Relaxed structures: CaSe

Films of CaSe with (110) faces were cut to different thicknesses. Each has the bulk's composition, and bare surfaces. The in-plane lattice was held at the bulk's, and all atoms relaxed.

The (110) surface of CaSe (Fm-3m), 4.2 Å film, relaxed in PBE (GPAW):
4
Lattice="5.9631 0 0 0 4.2166 0 0 0 15.1083" pbc="T T F"
Se 0 2.108 6.422
Ca 2.982 2.108 6.857
Ca 0 0 8.251
Se 2.982 0 8.686

The (110) surface of CaSe (Fm-3m), 6.3 Å film, relaxed in PBE (GPAW):
6
Lattice="5.9631 0 0 0 4.2166 0 0 0 17.2166" pbc="T T F"
Se 0 2.108 6.478
Ca 2.982 2.108 6.655
Ca 0 0 8.608
Se 2.982 0 8.608
Ca 2.982 2.108 10.561
Se 0 2.108 10.739

The (110) surface of CaSe (Fm-3m), 8.4 Å film, relaxed in PBE (GPAW):
8
Lattice="5.9631 0 0 0 4.2166 0 0 0 19.3249" pbc="T T F"
Se 0 2.108 6.442
Ca 2.982 2.108 6.742
Ca 0 0 8.422
Se 2.982 0 8.636
Se 0 2.108 10.689
Ca 2.982 2.108 10.902
Ca 0 0 12.583
Se 2.982 0 12.883

The (110) surface of CaSe (Fm-3m), 10.5 Å film, relaxed in PBE (GPAW):
10
Lattice="5.9631 0 0 0 4.2166 0 0 0 21.4331" pbc="T T F"
Se 0 2.108 6.462
Ca 2.982 2.108 6.694
Ca 0 0 8.506
Se 2.982 0 8.606
Se 0 2.108 10.717
Ca 2.982 2.108 10.717
Se 2.982 0 12.827
Ca 0 0 12.927
Ca 2.982 2.108 14.739
Se 0 2.108 14.971
